Computed properties of TaVPt2Se8 (P-1)

This crystal was derived from TaSnSe4 (C2/m) by replacing 50% of the Ta by V in an ordered pattern, then replacing Sn by Pt.

Structure relaxed by r2SCAN+rVV10 in our DFT code. Also run on that structure: PBEsol+SOC (VASP). Relaxed separately: rVV10 (our DFT code).

Computing times, on virtual CPUs of a shared AMD EPYC server
Method | k-points | One run
r2SCAN+rVV10 (our DFT code) | 6×5×5 | 85 s on 6 CPUs
r2SCAN+rVV10 (VASP) | 6×5×5 | not given
rVV10 (our DFT code) | 6×5×5 | 3.3 min on 2 CPUs
PBEsol+SOC (VASP) | 6×5×5 | not given
r2SCAN (our DFT code) | 6×5×5 | 2.6 min on 2 CPUs
SCAN+rVV10 (VASP) | 6×5×5 | not given
HISS (our DFT code) | 3×3×3 | 7.2 min on 4 CPUs
HSE06 (our DFT code) | 6×5×5 | 4.1 min on 16 CPUs
PBEsol+DMFT (w2dynamics) | 6×6×6 | not given
One run is the wall time to compute the 12-atom cell from scratch, at fixed geometry with those k-points, plus any analysis of its bands, orbitals and charges, which differs between methods. DMFT's k-points and times are for primitive cells, which can have fewer atoms, and one run covers its bands and all the iterations of its loop.

A machine-learned potential finds that this structure, once disturbed, distorts and gains at least 34 meV per atom. r2SCAN+rVV10 tends to overstate a metal's moments. The density of states is a broadened average over interpolated bands, and can be 20% or more from the value at the Fermi level itself. Bulk TaVPt2Se8 was computed with parallel spins. At its relaxed geometry under rVV10, the lower of two antiparallel starts ends about 30 meV per magnetic atom higher, and no other order was tried.

Method | Formation energy (eV/atom) | Spin moment per atom (μB) | Volume per atom (Å³) | Density of states within 0.4 eV of E_F (states/eV per atom)
r2SCAN+rVV10 | −0.590 | 0.17 | 22.21 | 0.35
rVV10 | −0.433 | 0.15 | 22.74 | 0.50
PBEsol+SOC | n/a | 0.15 | n/a | 0.50

It has no band gap in r2SCAN+rVV10, and the states at the Fermi level are mainly Se p and V d. Dynamical mean-field theory (PBEsol+DMFT in w2dynamics; U = 4.9 eV and J = 0.64 eV on V d; a static U of 3 eV on Se p) describes the paramagnet at 600 K. Such results depend on U and J, and some true Mott insulators stay metals. The paramagnet is a metal whose carriers scatter strongly off the large moments of V, so no mass enhancement is given. It has unscreened d moments of up to 2.0 μB.

data_TaVPt2Se8
_symmetry_space_group_name_H-M 'P-1'
_symmetry_Int_Tables_number 2
_cell_length_a 6.886
_cell_length_b 6.984
_cell_length_c 7.202
_cell_angle_alpha 105.7
_cell_angle_beta 104.32
_cell_angle_gamma 117.41
loop_
_atom_site_label
_atom_site_fract_x
_atom_site_fract_y
_atom_site_fract_z
Se1 0.0346 0.2851 0.8335
Se2 0.4581 0.2089 0.6593
Se3 0.4542 0.2061 0.17
Se4 0.0456 0.2873 0.3338
Pt1 0 0 0
Pt2 0.5 0.5 0.5
V1 0 0 0.5
Ta1 0.5 0.5 0